Crystal record: BiSb3S6 (Cm)

This crystal was modelled from BiSb3Te6 (Cm; itself made from Sb2Te3 by substitution) by replacing Te by S.

How was it computed?
PBE+D3(BJ): plane-wave DFT (VASP), gave the structure
MACE-MPA-0+D3(BJ): machine-learned potential, relaxed for itself
r2SCAN+rVV10: meta-GGA DFT (VASP), at the PBE+D3(BJ) geometry

Computing times, on virtual CPUs of a shared server
Method | k-points | One run
PBE+D3(BJ) (VASP) | 7×4×7 | 3.4 min on 2 CPUs
r2SCAN+rVV10 (VASP) | 7×4×7 | 3.9 min on 4 CPUs
MACE-MPA-0+D3(BJ) | n/a | under 1 s on 1 CPU
One run is the wall time to compute the 10-atom cell from scratch, at fixed geometry with those k-points, plus any analysis of its bands, orbitals and charges, which differs between methods.

Spin-orbit coupling is left out of the properties listed below, though the crystal holds Bi. The formation energy's elemental references include the S8 molecule.

Where are the atoms?
data_BiSb3S6
_symmetry_space_group_name_H-M 'Cm'
_symmetry_Int_Tables_number 8
_cell_length_a 18.312
_cell_length_b 3.909
_cell_length_c 6.804
_cell_angle_alpha 90
_cell_angle_beta 97.06
_cell_angle_gamma 90
loop_
_atom_site_label
_atom_site_fract_x
_atom_site_fract_y
_atom_site_fract_z
Sb1 0.5971 0 0.2016
Sb2 0.3989 0 0.8033
Sb3 0.1023 0 0.6995
S1 0.1777 0 0.396
S2 0.3195 0 0.0907
S3 0.0013 0 0.0045
S4 0.6778 0 0.8889
S5 0.8208 0 0.6212
S6 0.5025 0 0.4952
Bi1 0.9021 0 0.2991

What is known of its stability?
At 0 K, MACE-MPA-0+D3(BJ) finds no imaginary vibration in a supercell of 80 atoms.

What does the calculation predict?
Method | Band gap (eV) | Formation energy (eV/atom) | Volume per atom (Å³) | Bulk modulus (GPa)
PBE+D3(BJ) | 0.32 | −0.371 | 24.17 | n/a
MACE-MPA-0+D3(BJ) | n/a | −0.381 | 24.24 | 31
r2SCAN+rVV10 | 0.46 | n/a | n/a | n/a

In PBE+D3(BJ) the gap is direct; the valence edge is mainly S p and Sb s; the conduction edge is mainly Sb p and S s.

What has been measured?
A sample of this composition has been made, with a cell that fits Pnma (Kun et al., 2019).